Relaxed structures from a DFT study of Si on Be's site in BeO (P63mc)

They can include metastable forms, forms that only their symmetry keeps from distorting, and reference structures, such as a clean host or a free molecule. Many lattices were held, and may come from another functional.

A supercell with the defect (35 Be, 36 O and 1 Si atoms, charge +2), relaxed in r2SCAN:
72
Lattice="8.0785 0 0 4.0393 6.9962 0 0 0 8.7474" pbc="T T T"
Be 2.77 1.586 0.025
Be 5.309 1.586 0.025
Be 4.039 3.887 0.008
Be 6.667 3.938 0.025
Be 9.491 3.938 0.025
Be 5.397 6.137 0.025
Be 10.76 6.137 0.025
Be 8.079 6.219 0.014
O 8.079 1.555 1.627
O 2.692 1.553 1.65
O 5.386 1.553 1.65
O 4.039 3.887 1.651
O 6.734 3.887 1.65
O 9.423 3.887 1.65
O 5.387 6.221 1.65
O 8.079 6.219 1.654
O 10.77 6.221 1.65
Be 1.422 0.734 2.237
Be 6.657 0.734 2.237
Be 4.039 0.768 2.204
Be 2.702 3.115 2.206
Be 5.376 3.115 2.206
Be 8.079 3.197 2.237
Be 4.039 5.431 2.206
Be 6.74 5.446 2.204
Be 9.417 5.446 2.204
O 1.346 0.778 3.84
O 4.039 0.778 3.838
O 6.732 0.778 3.84
O 2.694 3.11 3.839
O 5.384 3.11 3.839
O 8.079 3.109 3.84
O 4.039 5.44 3.839
O 6.732 5.441 3.838
O 9.425 5.441 3.838
Be 8.079 1.555 4.347
Be 2.707 1.564 4.368
Be 5.371 1.564 4.368
Be 4.039 3.887 4.376
Be 6.717 3.895 4.368
Be 9.441 3.895 4.368
Be 5.385 6.202 4.368
Be 8.079 6.219 4.375
Be 10.773 6.202 4.368
O 2.694 1.555 6.025
O 5.384 1.555 6.025
O 8.079 1.555 6.03
O 4.039 3.887 6.031
O 6.731 3.888 6.025
O 9.426 3.888 6.025
O 5.386 6.218 6.025
O 8.079 6.219 6.029
O 10.771 6.218 6.025
Be 1.37 0.764 6.44
Be 6.709 0.764 6.44
Be 8.079 3.137 6.44
Be 4.039 0.771 6.544
Be 2.699 3.113 6.547
Be 5.379 3.113 6.547
Be 4.039 5.434 6.547
Be 6.737 5.445 6.544
Be 9.42 5.445 6.544
O 1.341 0.781 8.211
O 4.039 0.777 8.214
O 6.737 0.781 8.211
O 2.69 3.108 8.22
O 5.388 3.108 8.22
O 8.079 3.104 8.211
O 4.039 5.445 8.22
O 6.732 5.442 8.214
O 9.425 5.442 8.214
Si 8.079 1.555 8.732

A supercell with the defect (95 Be, 96 O and 1 Si atoms, charge +2), relaxed in r2SCAN:
192
Lattice="10.7714 0 0 5.3857 9.3283 0 0 0 13.1211" pbc="T T T"
Be 2.789 1.589 0.027
Be 5.385 1.557 0.003
Be 7.982 1.589 0.027
Be 4.058 3.897 0.006
Be 6.713 3.897 0.006
Be 9.347 3.953 0.027
Be 12.195 3.953 0.027
Be 5.385 6.197 0.006
Be 8.076 6.217 0.003
Be 10.771 6.229 0.007
Be 13.466 6.217 0.003
Be 6.75 8.45 0.027
Be 9.434 8.545 0.007
Be 12.109 8.546 0.007
Be 14.792 8.45 0.027
O 10.771 1.554 1.625
O 2.693 1.553 1.651
O 5.385 1.554 1.651
O 8.078 1.553 1.651
O 4.038 3.886 1.653
O 6.733 3.886 1.653
O 9.426 3.888 1.651
O 12.116 3.888 1.651
O 5.385 6.22 1.653
O 8.079 6.219 1.651
O 10.771 6.219 1.654
O 13.463 6.219 1.651
O 6.733 8.551 1.651
O 9.425 8.551 1.654
O 12.118 8.551 1.654
O 14.809 8.551 1.651
Be 1.428 0.73 2.244
Be 9.344 0.731 2.244
Be 4.059 0.769 2.205
Be 6.713 0.769 2.205
Be 2.707 3.118 2.212
Be 5.386 3.111 2.199
Be 8.064 3.118 2.212
Be 10.771 3.203 2.244
Be 4.04 5.441 2.199
Be 6.731 5.441 2.2
Be 9.422 5.463 2.205
Be 12.121 5.463 2.205
Be 5.386 7.757 2.212
Be 8.096 7.761 2.205
Be 10.772 7.774 2.199
Be 13.447 7.761 2.205
O 1.346 0.778 3.837
O 4.039 0.778 3.84
O 6.733 0.778 3.84
O 9.426 0.778 3.837
O 2.693 3.109 3.842
O 5.386 3.11 3.84
O 8.079 3.109 3.842
O 10.772 3.109 3.837
O 4.04 5.442 3.84
O 6.732 5.442 3.84
O 9.425 5.441 3.84
O 12.118 5.441 3.84
O 5.386 7.774 3.842
O 8.078 7.774 3.84
O 10.772 7.774 3.84
O 13.465 7.774 3.84
Be 2.703 1.559 4.39
Be 5.385 1.558 4.384
Be 8.068 1.559 4.39
Be 10.771 1.555 4.39
Be 4.044 3.889 4.383
Be 6.727 3.89 4.383
Be 9.415 3.894 4.39
Be 12.127 3.894 4.39
Be 5.385 6.213 4.383
Be 8.076 6.217 4.384
Be 10.771 6.222 4.384
Be 13.467 6.217 4.384
Be 6.733 8.539 4.39
Be 9.427 8.549 4.384
Be 12.115 8.549 4.384
Be 14.809 8.539 4.39
O 2.692 1.554 6.028
O 5.385 1.555 6.027
O 8.078 1.554 6.028
O 10.771 1.554 6.027
O 4.039 3.887 6.027
O 6.732 3.887 6.027
O 9.425 3.887 6.028
O 12.117 3.887 6.028
O 5.385 6.218 6.027
O 8.078 6.219 6.027
O 10.771 6.219 6.027
O 13.464 6.219 6.027
O 6.732 8.551 6.028
O 9.425 8.551 6.027
O 12.117 8.551 6.027
O 14.81 8.551 6.028
Be 1.351 0.775 6.556
Be 4.044 0.775 6.56
Be 6.728 0.775 6.56
Be 9.421 0.775 6.556
Be 2.697 3.112 6.558
Be 5.386 3.11 6.561
Be 8.074 3.112 6.558
Be 10.772 3.115 6.556
Be 4.04 5.442 6.561
Be 6.732 5.442 6.561
Be 9.425 5.446 6.56
Be 12.118 5.446 6.56
Be 5.386 7.769 6.558
Be 8.083 7.771 6.56
Be 10.772 7.774 6.561
Be 13.46 7.771 6.56
O 1.347 0.777 8.218
O 4.041 0.777 8.213
O 6.731 0.777 8.213
O 9.425 0.777 8.218
O 2.695 3.111 8.212
O 5.386 3.11 8.215
O 8.077 3.111 8.212
O 10.772 3.11 8.218
O 4.04 5.442 8.215
O 6.732 5.442 8.215
O 9.425 5.443 8.213
O 12.119 5.443 8.213
O 5.386 7.772 8.212
O 8.079 7.773 8.213
O 10.772 7.774 8.215
O 13.464 7.773 8.213
Be 2.705 1.559 8.723
Be 5.385 1.556 8.739
Be 8.066 1.559 8.723
Be 10.771 1.555 8.697
Be 4.044 3.889 8.74
Be 6.727 3.889 8.74
Be 9.414 3.895 8.723
Be 12.128 3.895 8.723
Be 5.385 6.213 8.74
Be 8.077 6.218 8.739
Be 10.771 6.221 8.739
Be 13.466 6.218 8.739
Be 6.734 8.537 8.723
Be 9.427 8.549 8.739
Be 12.115 8.549 8.739
Be 14.808 8.537 8.723
O 2.694 1.555 10.398
O 5.385 1.554 10.402
O 8.077 1.555 10.398
O 10.771 1.554 10.409
O 4.038 3.886 10.403
O 6.733 3.886 10.403
O 9.423 3.887 10.398
O 12.119 3.887 10.398
O 5.385 6.22 10.403
O 8.078 6.219 10.402
O 10.771 6.218 10.402
O 13.464 6.219 10.402
O 6.732 8.549 10.398
O 14.81 8.549 10.398
O 9.424 8.551 10.402
O 12.118 8.551 10.402
Be 1.372 0.763 10.806
Be 9.4 0.763 10.806
Be 10.772 3.139 10.806
Be 4.05 0.772 10.92
Be 6.722 0.773 10.92
Be 2.703 3.116 10.917
Be 5.386 3.11 10.927
Be 8.068 3.116 10.917
Be 4.04 5.441 10.927
Be 6.732 5.441 10.927
Be 9.424 5.454 10.919
Be 12.119 5.454 10.92
Be 5.386 7.762 10.917
Be 8.089 7.767 10.919
Be 10.772 7.774 10.927
Be 13.455 7.767 10.92
O 1.342 0.78 12.586
O 4.04 0.777 12.587
O 6.732 0.777 12.587
O 9.43 0.781 12.586
O 2.692 3.109 12.593
O 5.386 3.109 12.59
O 8.08 3.109 12.593
O 10.772 3.104 12.586
O 4.039 5.442 12.59
O 6.733 5.442 12.59
O 9.426 5.442 12.587
O 12.118 5.442 12.587
O 5.386 7.775 12.593
O 8.079 7.774 12.587
O 10.772 7.774 12.589
O 13.464 7.774 12.587
Si 10.771 1.555 13.103

A supercell with the defect (35 Be, 36 O and 1 Si atoms, charge +2), relaxed in HSE06 with r2SCAN's correction to the forces for the k-mesh:
72
Lattice="8.0527 0 0 4.0263 6.9738 0 0 0 8.7199" pbc="T T T"
Be 2.761 1.579 0.026
Be 5.294 1.579 0.026
Be 4.028 3.873 0.009
Be 6.648 3.924 0.026
Be 9.46 3.924 0.026
Be 5.381 6.117 0.026
Be 10.727 6.117 0.026
Be 8.054 6.198 0.014
O 2.685 1.547 1.646
O 5.371 1.547 1.646
O 8.054 1.548 1.626
O 4.028 3.873 1.646
O 6.714 3.873 1.646
O 9.395 3.873 1.646
O 5.371 6.199 1.646
O 8.055 6.197 1.65
O 10.738 6.199 1.646
Be 1.414 0.734 2.231
Be 6.636 0.734 2.232
Be 4.025 0.767 2.198
Be 2.692 3.106 2.2
Be 5.358 3.106 2.2
Be 8.051 3.185 2.232
Be 4.025 5.414 2.2
Be 6.717 5.43 2.198
Be 9.386 5.43 2.197
O 1.34 0.777 3.831
O 4.025 0.777 3.827
O 6.709 0.777 3.831
O 2.684 3.102 3.828
O 5.365 3.102 3.828
O 8.051 3.101 3.831
O 4.025 5.424 3.828
O 6.709 5.426 3.827
O 9.393 5.426 3.827
Be 8.054 1.549 4.339
Be 2.699 1.558 4.356
Be 5.356 1.558 4.356
Be 4.028 3.873 4.363
Be 6.697 3.881 4.356
Be 9.411 3.881 4.356
Be 5.369 6.181 4.356
Be 8.054 6.198 4.362
Be 10.739 6.181 4.356
O 2.688 1.549 6.007
O 5.368 1.549 6.007
O 8.054 1.548 6.016
O 4.028 3.873 6.013
O 6.711 3.874 6.007
O 9.398 3.874 6.007
O 5.371 6.195 6.007
O 8.054 6.197 6.011
O 10.738 6.195 6.007
Be 1.365 0.762 6.425
Be 6.685 0.762 6.425
Be 8.051 3.128 6.425
Be 4.025 0.77 6.524
Be 2.69 3.104 6.528
Be 5.361 3.104 6.528
Be 4.025 5.418 6.528
Be 6.714 5.428 6.524
Be 9.388 5.428 6.524
O 1.338 0.778 8.186
O 4.025 0.775 8.188
O 6.712 0.778 8.186
O 2.68 3.099 8.194
O 5.37 3.099 8.194
O 8.051 3.098 8.186
O 4.025 5.429 8.194
O 6.71 5.426 8.188
O 9.392 5.426 8.188
Si 8.054 1.548 8.705

A supercell with the defect (35 Be, 36 O and 1 Si atoms, charge +2), relaxed in PBEsol with r2SCAN's correction to the forces for the k-mesh:
72
Lattice="8.0834 0 0 4.0417 7.0004 0 0 0 8.7516" pbc="T T T"
Be 2.772 1.584 0.025
Be 5.315 1.584 0.025
Be 4.043 3.888 0.008
Be 6.674 3.938 0.025
Be 9.496 3.938 0.025
Be 5.402 6.141 0.025
Be 10.767 6.14 0.025
Be 8.085 6.221 0.013
O 8.085 1.554 1.637
O 2.695 1.553 1.652
O 5.392 1.553 1.652
O 4.044 3.887 1.651
O 6.74 3.887 1.652
O 9.431 3.887 1.652
O 5.391 6.223 1.652
O 8.085 6.221 1.655
O 10.779 6.223 1.652
Be 1.418 0.737 2.24
Be 6.662 0.737 2.24
Be 4.04 0.77 2.205
Be 2.703 3.118 2.208
Be 5.378 3.118 2.208
Be 8.082 3.197 2.24
Be 4.04 5.435 2.208
Be 6.743 5.451 2.205
Be 9.421 5.451 2.205
O 1.345 0.78 3.847
O 4.04 0.78 3.841
O 6.735 0.78 3.847
O 2.694 3.114 3.842
O 5.386 3.114 3.842
O 8.082 3.112 3.847
O 4.04 5.445 3.842
O 6.734 5.446 3.841
O 9.429 5.446 3.841
Be 2.71 1.563 4.372
Be 5.376 1.563 4.372
Be 8.085 1.554 4.359
Be 4.043 3.888 4.379
Be 6.723 3.895 4.372
Be 9.447 3.895 4.372
Be 5.389 6.205 4.372
Be 8.085 6.221 4.378
Be 10.78 6.204 4.372
O 2.699 1.556 6.029
O 5.388 1.555 6.029
O 8.085 1.554 6.042
O 4.044 3.888 6.034
O 6.736 3.889 6.029
O 9.435 3.889 6.029
O 5.391 6.218 6.029
O 8.085 6.221 6.032
O 10.78 6.218 6.029
Be 1.37 0.765 6.45
Be 6.71 0.765 6.45
Be 8.082 3.141 6.45
Be 4.04 0.773 6.548
Be 6.74 5.449 6.548
Be 9.424 5.449 6.548
Be 2.7 3.117 6.551
Be 5.381 3.116 6.551
Be 4.04 5.438 6.551
O 1.348 0.778 8.212
O 4.04 0.777 8.216
O 6.731 0.777 8.212
O 2.689 3.111 8.223
O 5.39 3.111 8.223
O 8.082 3.117 8.212
O 6.736 5.448 8.216
O 9.427 5.448 8.216
O 4.04 5.45 8.223
Si 8.085 1.554 8.735
